Relaxed structures: InN

Biaxial strain was applied to InN in the (11-20) plane. Positive strain is tensile. The atoms and the rest of the lattice relaxed, so that the only stress is the imposed one.

InN (P63mc), -0.75% biaxial strain in the (11-20) plane, relaxed in PBEsol (VASP):
{"group": "Cmc2_1", "cell": {"a": 3.564, "b": 6.083, "c": 5.673}, "sites": [["In", "4a", 0, 0.3326, 0.0003], ["N", "4a", 0, 0.3318, 0.6197]]}

InN (P63mc), -1.5% biaxial strain in the (11-20) plane, relaxed in PBEsol (VASP):
{"group": "Cmc2_1", "cell": {"a": 3.59, "b": 6.037, "c": 5.63}, "sites": [["In", "4a", 0, 0.332, 0.0012], ["N", "4a", 0, 0.33, 0.6188]]}

InN (P63mc), -2.25% biaxial strain in the (11-20) plane, relaxed in PBEsol (VASP):
{"group": "Cmc2_1", "cell": {"a": 3.617, "b": 5.992, "c": 5.588}, "sites": [["In", "4a", 0, 0.3312, 0.0022], ["N", "4a", 0, 0.3282, 0.6178]]}

InN (P63mc), -2.25% biaxial strain in the (11-20) plane, other dimensions held, relaxed in PBEsol (VASP):
{"group": "Cmc2_1", "cell": {"a": 3.539, "b": 5.992, "c": 5.588}, "sites": [["In", "4a", 0, 0.3321, 0.0009], ["N", "4a", 0, 0.3308, 0.6191]]}
